Relaxed structures: SrSi2

In SrSi2, a fraction x of the Sr atoms was replaced by Ca. Every composition used one cell of 12 atoms with 4 of these sites, and the atoms and the lattice relaxed.

SrSi2 (Fddd), relaxed in r2SCAN (VASP):
{"group": "Fddd", "origin": 2, "cell": {"a": 6.29, "b": 6.297, "c": 13.832}, "sites": [["Si", "16g", 0.125, 0.125, 0.5411], ["Sr", "8a", 0.125, 0.125, 0.125]]}

SrSi2 (Fddd), relaxed in PBEsol (GPAW):
{"group": "Fddd", "origin": 2, "cell": {"a": 6.221, "b": 6.227, "c": 13.772}, "sites": [["Si", "16g", 0.125, 0.125, 0.5406], ["Sr", "8a", 0.125, 0.125, 0.125]]}

Sr3CaSi8 (C222), relaxed in PBEsol (GPAW):
{"group": "C222", "cell": {"a": 6.169, "b": 13.688, "c": 6.177}, "sites": [["Ca", "2d", 0, 0, 0.5], ["Si", "4g", 0, 0.0843, 0], ["Si", "4h", 0, 0.4158, 0.5], ["Si", "8l", 0.246, 0.1647, 0.745], ["Sr", "2b", 0, 0.5, 0], ["Sr", "4k", 0.25, 0.25, 0.2486]]}

SrCaSi4 (P2/c), relaxed in PBEsol (GPAW):
{"group": "P2/c", "cell": {"a": 6.117, "b": 6.126, "c": 7.452, "beta": 114.13}, "sites": [["Ca", "2e", 0, 0.3743, 0.75], ["Si", "4g", 0.0808, 0.1305, 0.4202], ["Si", "4g", 0.4104, 0.3803, 0.58], ["Sr", "2f", 0.5, 0.1232, 0.25]]}

SrCa3Si8 (C222), relaxed in PBEsol (GPAW):
{"group": "C222", "cell": {"a": 6.057, "b": 13.532, "c": 6.069}, "sites": [["Ca", "2d", 0, 0, 0.5], ["Ca", "4k", 0.25, 0.25, 0.7512], ["Si", "4g", 0, 0.0858, 0], ["Si", "4h", 0, 0.4144, 0.5], ["Si", "8l", 0.2449, 0.1653, 0.2558], ["Sr", "2b", 0, 0.5, 0]]}

CaSi2 (Fddd), relaxed in r2SCAN (VASP):
{"group": "Fddd", "origin": 2, "cell": {"a": 6.043, "b": 6.057, "c": 13.488}, "sites": [["Ca", "8a", 0.125, 0.125, 0.125], ["Si", "16g", 0.125, 0.125, 0.54]]}

CaSi2 (Fddd), relaxed in PBEsol (GPAW):
{"group": "Fddd", "origin": 2, "cell": {"a": 5.994, "b": 6.005, "c": 13.473}, "sites": [["Ca", "8a", 0.125, 0.125, 0.125], ["Si", "16g", 0.125, 0.125, 0.5398]]}
